Monoclinic Hf3Nb3C5 from first principles

The starting structure is that of Nb6C5 (C2/m), with half of the Nb replaced by Hf in one ordered arrangement.

Structure relaxed by PBE in the program VASP. Relaxed separately: the machine-learned potential MACE-MPA-0.

Computing times, on virtual CPUs of a shared server
Method | k-points | One run
PBE (VASP) | 7×7×7 | 4.4 min on 2 CPUs
MACE-MPA-0 | n/a | under 1 s on 1 CPU
One run is the wall time to compute the 11-atom cell from scratch, at fixed geometry with those k-points, plus any analysis of its bands, orbitals and charges, which differs between methods.

The density of states is a broadened average over interpolated bands, and can be 20% or more from the value at the Fermi level itself. The formation energy's elemental references include diamond-cubic C. The k-mesh alone can make changes of about 3% in the density of states, so its trend here is hardly resolved.

Property | PBE | MACE-MPA-0
Formation energy (eV/atom) | −0.852 | −0.808
Volume per atom (Å³) | 12.95 | 12.89
Bulk modulus (GPa) | n/a | 240
Density of states within 0.4 eV of E_F (states/eV per atom) | 0.29 | n/a

It has no band gap in PBE, and the states at the Fermi level are mainly Nb d and Hf d.

At 0 K, MACE-MPA-0 finds no imaginary vibration at the zone centre.

{"space_group": "Cm (No. 8)", "abc_angstrom": [5.601, 9.65, 5.593], "angles": [90, 109.59, 90], "sites": [["C", "2a", 0.5027, 0, 0.5076], ["C", "4b", 0.4983, 0.1666, 0.9934], ["C", "4b", 0.0022, 0.1679, 0.5068], ["Nb", "2a", 0.2707, 0, 0.7357], ["Nb", "4b", 0.2349, 0.3206, 0.7455], ["Hf", "2a", 0.7428, 0, 0.2661], ["Hf", "4b", 0.2566, 0.1729, 0.2496]]}